Relaxed structures: MnPtSb

In MnPtSb, every Pt atom was replaced by Co, Ni or Pd. Each began in the structure of MnPtSb, and the atoms and the lattice relaxed within its symmetry.

MnPtSb (F-43m), spin-polarized, relaxed in PBEsol (CP2K):
{"group": "F-43m", "cell": {"a": 6.201}, "sites": [["Mn", "4b", 0, 0, 0.5], ["Pt", "4d", 0.25, 0.25, 0.75], ["Sb", "4a", 0, 0, 0]]}

MnCoSb (F-43m), spin-polarized, relaxed in PBE (VASP):
{"group": "F-43m", "cell": {"a": 5.819}, "sites": [["Co", "4d", 0.25, 0.25, 0.75], ["Mn", "4b", 0, 0, 0.5], ["Sb", "4a", 0, 0, 0]]}

MnCoSb (F-43m), spin-polarized, relaxed in PBEsol (CP2K):
{"group": "F-43m", "cell": {"a": 5.788}, "sites": [["Co", "4d", 0.25, 0.25, 0.75], ["Mn", "4b", 0, 0, 0.5], ["Sb", "4a", 0, 0, 0]]}

MnNiSb (F-43m), spin-polarized, relaxed in PBEsol (CP2K):
{"group": "F-43m", "cell": {"a": 5.877}, "sites": [["Mn", "4b", 0, 0, 0.5], ["Ni", "4d", 0.25, 0.25, 0.75], ["Sb", "4a", 0, 0, 0]]}

MnPdSb (F-43m), spin-polarized, relaxed in PBE (VASP):
{"group": "F-43m", "cell": {"a": 6.219}, "sites": [["Mn", "4b", 0, 0, 0.5], ["Pd", "4d", 0.25, 0.25, 0.75], ["Sb", "4a", 0, 0, 0]]}

MnPdSb (F-43m), spin-polarized, relaxed in PBEsol (CP2K):
{"group": "F-43m", "cell": {"a": 6.189}, "sites": [["Mn", "4b", 0, 0, 0.5], ["Pd", "4d", 0.25, 0.25, 0.75], ["Sb", "4a", 0, 0, 0]]}

MnNiSb (F-43m), held on the lattice of MnPtSb, spin-polarized, relaxed in PBE (VASP):
{"group": "F-43m", "cell": {"a": 6.229}, "sites": [["Mn", "4b", 0, 0, 0.5], ["Ni", "4d", 0.25, 0.25, 0.75], ["Sb", "4a", 0, 0, 0]]}

MnNiSb (F-43m), held on the lattice of MnPtSb, spin-polarized, relaxed in r2SCAN (VASP):
{"group": "F-43m", "cell": {"a": 6.213}, "sites": [["Mn", "4b", 0, 0, 0.5], ["Ni", "4d", 0.25, 0.25, 0.75], ["Sb", "4a", 0, 0, 0]]}

MnNiSb (F-43m), held on the lattice of MnPtSb, spin-polarized, relaxed in PBEsol (CP2K):
{"group": "F-43m", "cell": {"a": 6.201}, "sites": [["Mn", "4b", 0, 0, 0.5], ["Ni", "4d", 0.25, 0.25, 0.75], ["Sb", "4a", 0, 0, 0]]}
